Relaxed structures: Hf2ZrTiN4

Films of Hf2ZrTiN4 with (11-20) faces were cut to different thicknesses. Each has the bulk's composition, and bare surfaces. The in-plane lattice was held at the bulk's, and all atoms relaxed.

Hf2ZrTiN4 (P3m1), relaxed in PBEsol:
{"group": "P3m1", "cell": {"a": 3.089, "c": 10.656}, "sites": [["Hf", "1a", 0, 0, 0.1256], ["Hf", "1b", "1/3", "2/3", 0.3811], ["N", "1c", "2/3", "1/3", 0.2532], ["N", "1c", "2/3", "1/3", 0.5063], ["N", "1c", "2/3", "1/3", 0.7408], ["N", "1c", "2/3", "1/3", 0.9997], ["Ti", "1a", 0, 0, 0.6243], ["Zr", "1b", "1/3", "2/3", 0.8691]]}

The (11-20) surface of Hf2ZrTiN4 (P3m1), 4.6 Å film, relaxed in r2SCAN:
24
Lattice="10.7372 0 0 0 5.3821 0 0 0 16.0888" pbc="T T F"
Zr 1.425 2.41 6.525
N 0.019 0.885 6.571
N 2.757 0.88 6.619
N 5.304 0.893 6.632
N 8.022 0.904 6.58
Hf 6.632 2.413 6.561
Hf 9.378 4.771 6.56
Ti 4.047 4.82 6.722
Ti 4.023 1.84 8.044
Hf 9.396 1.847 8.044
N 2.739 3.561 8.044
N 5.338 3.574 8.044
N 8.035 3.587 8.044
N 10.725 3.586 8.044
Zr 1.377 5.316 8.044
Hf 6.677 5.322 8.044
Ti 4.047 4.82 9.367
N 0.019 0.885 9.518
N 2.757 0.88 9.47
N 5.304 0.893 9.457
N 8.022 0.904 9.509
Hf 6.632 2.413 9.528
Hf 9.378 4.771 9.529
Zr 1.425 2.41 9.564

The (11-20) surface of Hf2ZrTiN4 (P3m1), 4.6 Å film, relaxed in PBEsol:
24
Lattice="10.6563 0 0 0 5.35 0 0 0 16.0888" pbc="T T F"
Zr 1.409 2.415 6.532
N 0.021 0.879 6.573
N 2.74 0.888 6.624
N 5.258 0.892 6.634
N 7.962 0.891 6.582
Hf 6.587 2.409 6.566
Hf 9.313 4.719 6.566
Ti 4.009 4.782 6.728
Ti 3.989 1.845 8.044
Hf 9.328 1.834 8.044
N 2.722 3.541 8.044
N 5.292 3.545 8.044
N 7.976 3.559 8.044
N 10.649 3.562 8.044
Zr 1.371 5.281 8.044
Hf 6.621 5.281 8.044
Ti 4.009 4.782 9.361
N 0.021 0.879 9.515
N 2.74 0.888 9.465
N 5.258 0.892 9.454
N 7.962 0.891 9.507
Hf 6.587 2.409 9.523
Hf 9.313 4.719 9.523
Zr 1.409 2.415 9.557

The (11-20) surface of Hf2ZrTiN4 (P3m1), 6.2 Å film, relaxed in r2SCAN:
32
Lattice="10.7372 0 0 0 5.3821 0 0 0 17.6332" pbc="T T F"
Zr 1.41 2.402 6.472
Hf 6.647 2.409 6.529
N 0.02 0.883 6.603
N 8.014 0.886 6.622
Hf 9.388 4.733 6.556
N 2.763 0.903 6.722
N 5.306 0.907 6.736
Ti 4.032 4.795 6.804
N 2.737 3.587 7.888
N 5.339 3.592 7.895
N 8.037 3.587 7.878
N 10.731 3.584 7.867
Hf 9.392 1.838 8.018
Ti 4.03 1.86 8.052
Zr 1.364 5.343 8.08
Hf 6.686 5.339 8.073
Hf 6.686 2.648 9.56
Zr 1.364 2.652 9.553
Hf 9.392 4.529 9.615
Ti 4.03 4.551 9.581
N 2.737 0.896 9.745
N 5.339 0.9 9.738
N 8.037 0.895 9.755
N 10.731 0.893 9.766
Ti 4.032 2.104 10.829
N 2.763 3.594 10.911
N 5.306 3.598 10.897
N 0.02 3.574 11.03
N 8.014 3.577 11.011
Hf 9.388 2.042 11.077
Hf 6.647 5.1 11.105
Zr 1.41 5.093 11.161

The (11-20) surface of Hf2ZrTiN4 (P3m1), 6.2 Å film, relaxed in PBEsol:
32
Lattice="10.6563 0 0 0 5.35 0 0 0 17.6332" pbc="T T F"
Zr 1.402 2.411 6.487
Hf 6.595 2.419 6.533
N 0.024 0.876 6.606
N 7.953 0.883 6.623
Hf 9.316 4.689 6.555
N 2.745 0.903 6.716
N 5.261 0.909 6.727
Ti 4.002 4.758 6.792
N 2.724 3.562 7.924
N 5.289 3.565 7.933
N 7.976 3.561 7.912
N 10.654 3.558 7.9
Hf 9.322 1.823 8.026
Ti 3.998 1.854 8.062
Zr 1.364 5.299 8.071
Hf 6.626 5.299 8.065
Zr 1.364 2.624 9.562
Hf 6.626 2.624 9.568
Ti 3.998 4.529 9.572
Hf 9.322 4.498 9.607
N 2.724 0.887 9.709
N 5.289 0.89 9.7
N 7.976 0.886 9.721
N 10.654 0.883 9.733
Ti 4.002 2.083 10.841
N 2.745 3.578 10.917
N 5.261 3.584 10.906
N 0.024 3.551 11.027
N 7.953 3.558 11.011
Hf 9.316 2.014 11.078
Zr 1.402 5.086 11.146
Hf 6.595 5.094 11.101

The (11-20) surface of Hf2ZrTiN4 (P3m1), 7.7 Å film, relaxed in r2SCAN:
40
Lattice="10.7372 0 0 0 5.3821 0 0 0 19.1777" pbc="T T F"
Zr 1.427 2.409 6.473
Hf 6.632 2.428 6.527
Hf 9.375 4.741 6.523
N 0.026 0.876 6.557
N 8.005 0.894 6.586
N 2.773 0.895 6.689
N 5.298 0.914 6.72
Ti 4.041 4.771 6.811
N 8.033 3.583 7.918
N 10.728 3.583 7.887
Hf 9.397 1.818 8.004
N 2.743 3.583 7.961
N 5.341 3.589 7.987
Zr 1.367 5.355 8.029
Hf 6.684 5.36 8.04
Ti 4.025 1.805 8.083
N 2.759 0.909 9.589
N 5.32 0.913 9.589
N 8.043 0.902 9.589
N 10.725 0.896 9.589
Zr 1.383 2.669 9.589
Hf 6.668 2.667 9.589
Hf 9.382 4.504 9.589
Ti 4.043 4.564 9.589
Ti 4.025 1.805 11.095
Zr 1.367 5.355 11.149
Hf 6.684 5.36 11.138
Hf 9.397 1.818 11.174
N 2.743 3.583 11.217
N 5.341 3.589 11.191
N 8.033 3.583 11.259
N 10.728 3.583 11.291
Ti 4.041 4.771 12.366
N 2.773 0.895 12.489
N 5.298 0.914 12.457
N 0.026 0.876 12.62
N 8.005 0.894 12.592
Zr 1.427 2.409 12.705
Hf 6.632 2.428 12.65
Hf 9.375 4.741 12.655

The (11-20) surface of Hf2ZrTiN4 (P3m1), 7.7 Å film, relaxed in PBEsol:
40
Lattice="10.6563 0 0 0 5.35 0 0 0 19.1777" pbc="T T F"
Zr 1.419 2.416 6.487
Hf 6.579 2.43 6.536
Hf 9.309 4.694 6.536
N 0.031 0.873 6.567
N 7.944 0.887 6.591
N 2.759 0.904 6.698
N 5.247 0.916 6.723
Ti 4.009 4.736 6.804
N 7.97 3.556 7.943
N 10.655 3.558 7.92
Hf 9.327 1.805 8.011
N 2.728 3.56 7.991
N 5.289 3.562 8.011
Zr 1.367 5.316 8.036
Hf 6.624 5.319 8.044
Ti 3.993 1.814 8.1
N 2.74 0.898 9.589
N 5.274 0.9 9.589
N 7.981 0.894 9.589
N 10.649 0.891 9.589
Zr 1.373 2.657 9.589
Hf 6.616 2.652 9.589
Ti 4.008 4.514 9.589
Hf 9.314 4.471 9.589
Ti 3.993 1.814 11.078
Zr 1.367 5.316 11.141
Hf 6.624 5.319 11.133
Hf 9.327 1.805 11.166
N 2.728 3.56 11.187
N 5.289 3.562 11.167
N 7.97 3.556 11.235
N 10.655 3.558 11.258
Ti 4.009 4.736 12.374
N 2.759 0.904 12.48
N 5.247 0.916 12.455
N 0.031 0.873 12.611
N 7.944 0.887 12.587
Hf 6.579 2.43 12.642
Hf 9.309 4.694 12.642
Zr 1.419 2.416 12.691
